Relaxed structures: WMoS2Se2

In WMoS2Se2, every Mo atom was replaced by V, Ta or Re. Each began in the structure of WMoS2Se2, and the atoms and the lattice relaxed within its symmetry.

WVS2Se2 (P-3m1), held on the lattice of WMoS2Se2, spin-polarized, relaxed in PBE+D3(BJ) (VASP):
{"group": "P-3m1", "cell": {"a": 3.215, "c": 24.894}, "sites": [["S", "2d", "1/3", "2/3", 0.4415], ["S", "2d", "1/3", "2/3", 0.806], ["Se", "2d", "1/3", "2/3", 0.3178], ["Se", "2d", "1/3", "2/3", 0.9372], ["V", "2d", "1/3", "2/3", 0.6154], ["W", "2d", "1/3", "2/3", 0.132]]}
